Relaxed structures: Mg2Pb3SnS6

In Mg2Pb3SnS6, one S atom in 18 (site 2 of 6) was replaced by Cl, Sb or Te. All runs used one cell of 36 atoms, in which the atoms and the lattice relaxed.

Cl substituting for S (site 2 of 6) in Mg2Pb3SnS6 (P3m1), 1 in 18, relaxed in PBE (VASP):
{"group": "P31m", "cell": {"a": 6.914, "c": 20.642}, "sites": [["Cl", "1a", 0, 0, 0.7342], ["Mg", "1a", 0, 0, 0.4839], ["Mg", "2b", "1/3", "2/3", 0.4837], ["Mg", "3c", 0, 0.3327, 0.3434], ["Pb", "1a", 0, 0, 0.0141], ["Pb", "2b", "1/3", "2/3", 0.013], ["Pb", "3c", 0, 0.3468, 0.8333], ["Pb", "3c", 0, 0.649, 0.6431], ["S", "1a", 0, 0, 0.2751], ["S", "2b", "1/3", "2/3", 0.2761], ["S", "2b", "1/3", "2/3", 0.7329], ["S", "3c", 0, 0.3323, 0.1032], ["S", "3c", 0, 0.3373, 0.5505], ["S", "3c", 0, 0.6666, 0.9187], ["S", "3c", 0, 0.6691, 0.4134], ["Sn", "3c", 0, 0.6667, 0.1881]]}

Sb substituting for S (site 2 of 6) in Mg2Pb3SnS6 (P3m1), 1 in 18, relaxed in PBE (VASP):
{"group": "P31m", "cell": {"a": 6.966, "c": 20.447}, "sites": [["Mg", "1a", 0, 0, 0.4839], ["Mg", "2b", "1/3", "2/3", 0.4831], ["Mg", "3c", 0, 0.3339, 0.3419], ["Pb", "1a", 0, 0, 0.0092], ["Pb", "2b", "1/3", "2/3", 0.0084], ["Pb", "3c", 0, 0.3483, 0.8274], ["Pb", "3c", 0, 0.6611, 0.6426], ["S", "1a", 0, 0, 0.2762], ["S", "2b", "1/3", "2/3", 0.2758], ["S", "2b", "1/3", "2/3", 0.7368], ["S", "3c", 0, 0.3269, 0.5509], ["S", "3c", 0, 0.3351, 0.1063], ["S", "3c", 0, 0.6647, 0.4135], ["S", "3c", 0, 0.6742, 0.9253], ["Sb", "1a", 0, 0, 0.7402], ["Sn", "3c", 0, 0.6661, 0.1862]]}

Te substituting for S (site 2 of 6) in Mg2Pb3SnS6 (P3m1), 1 in 18, relaxed in PBE (VASP):
{"group": "P31m", "cell": {"a": 7.018, "c": 20.292}, "sites": [["Mg", "1a", 0, 0, 0.4851], ["Mg", "2b", "1/3", "2/3", 0.4833], ["Mg", "3c", 0, 0.3328, 0.3423], ["Pb", "1a", 0, 0, 0.0121], ["Pb", "2b", "1/3", "2/3", 0.0124], ["Pb", "3c", 0, 0.35, 0.8334], ["Pb", "3c", 0, 0.6493, 0.6433], ["S", "1a", 0, 0, 0.2747], ["S", "2b", "1/3", "2/3", 0.2731], ["S", "2b", "1/3", "2/3", 0.7371], ["S", "3c", 0, 0.3273, 0.5504], ["S", "3c", 0, 0.3368, 0.102], ["S", "3c", 0, 0.664, 0.4121], ["S", "3c", 0, 0.6752, 0.9224], ["Sn", "3c", 0, 0.6662, 0.1867], ["Te", "1a", 0, 0, 0.7386]]}
